Sb4Bi3Br3 (C2/m)

This crystal was built from Sb4As3Cl3 (C2/m; itself made from Bi2Se3 by substitution) by replacing As by Bi, then replacing Cl by Br.

Method
The geometry is from PBE (our DFT code, 420 eV cutoff) under symmetry constraints. Values from the machine-learned potential PET-OMat-S follow a separate relaxation.

Computing times, on virtual CPUs of a shared Intel Xeon (Granite Rapids) server
Method | k-points | One run
PBE (our DFT code) | 7×5×7 | 4 min on 2 CPUs
PET-OMat-S | n/a | under 1 s on 1 CPU
One run is the wall time to compute the 10-atom cell from scratch, at fixed geometry with those k-points, plus any analysis of its bands, orbitals and charges, which differs between methods.

A machine-learned potential finds that this structure, once disturbed, distorts and gains at least 91 meV per atom. The density of states is a broadened average over interpolated bands, and can be 20% or more from the value at the Fermi level itself. The formation energy's elemental references include the Br2 molecule.

Structure
The crystal is monoclinic (C2/m). Its primitive cell in extended XYZ format, in Å:
10
Lattice="0 4.0331 0 -2.1185 0 7.2555 12.2749 -2.0166 -1.0104" pbc="T T T"
Br 0 0 0
Br 3.71 0 1.742
Br 6.447 2.017 4.503
Bi 6.365 0 0.742
Bi -1.059 2.017 3.628
Bi 3.791 2.017 5.503
Sb 0.249 2.017 6.499
Sb 8.858 2.017 1.698
Sb 1.299 0 4.548
Sb 9.908 0 -0.254

Properties
Property | PBE | PET-OMat-S
Formation energy (eV/atom) | −0.111 | −0.117
Volume per atom (Å³) | 35.06 | 35.23
Density of states at E_F (states/eV per atom) | 0.54 | n/a

It has no band gap in PBE, and the states at the Fermi level are mainly Sb p and Bi p. Local-orbital PBEsol in the program CP2K disagrees on the volume per atom, giving 32.54 Å³.

Stability
At 0 K, PET-OMat-S finds it unstable, with imaginary vibration at the zone centre (down to 50i cm⁻¹).